Crystal record: SrY2SnO6 (R32)

SrY2SnO6 was built from SrSc2ZrO6 (R32; itself made from LaAlO3 by substitution) by replacing Zr by Sn, then replacing Sc by Bi, then replacing Bi by Y.

Structure relaxed by PBE in the program VASP. Also run on that structure: the hybrid HSE06@PBE (GPAW). Relaxed separately: the machine-learned potential SevenNet-l3i5+D3(BJ).

Computing times, on virtual CPUs of a shared server
Method | k-points | One run
PBE (VASP) | 5×5×5 | not given
r2SCAN (GPAW) | 5×5×5 | 7.2 min on 2 CPUs
HSE06@PBE (GPAW) | 3×3×3 | 1.9 min on 4 CPUs
SevenNet-l3i5+D3(BJ) | n/a | under 1 s on 1 CPU
One run is the wall time to compute the 10-atom cell from scratch, at fixed geometry with those k-points, plus any analysis of its bands, orbitals and charges, which differs between methods.

A machine-learned potential finds that this structure, once disturbed, distorts and gains at least 148 meV per atom.

The crystal is trigonal (R32). Its primitive cell in fractional coordinates:
a, b, c = 6.12, 6.12, 6.12 Å; α, β, γ = 58.26°, 58.26°, 58.26°
O 0.6011 0 0.3989
O 0 0.3989 0.6011
O 0.3989 0.6011 0
O 0.8332 0.5 0.1668
O 0.1668 0.8332 0.5
O 0.5 0.1668 0.8332
Y 0.7436 0.7436 0.7436
Y 0.2564 0.2564 0.2564
Sr 0 0 0
Sn 0.5 0.5 0.5

Sr has 3 O at 2.38 Å; Y has 6 O at 2.16 to 2.41 Å; Sn has 3 O at 1.99 Å.

Property | PBE | HSE06@PBE | SevenNet-l3i5+D3(BJ)
Band gap (eV) | 1.33 | 2.76 | n/a
Formation energy (eV/atom) | −2.663 | n/a | −2.712
Volume per atom (Å³) | 15.56 | n/a | 15.37
Harmonic-mean electron mass (m_e) | 0.428 | n/a | n/a
Highest TO phonon at Γ (cm⁻¹) | 644 | n/a | 657

In PBE the gap is indirect; the valence edge is mainly O p; the conduction edge is mainly O p and Sn s.

At 0 K, PBE finds it unstable, with imaginary vibration at the zone centre (down to 166i cm⁻¹).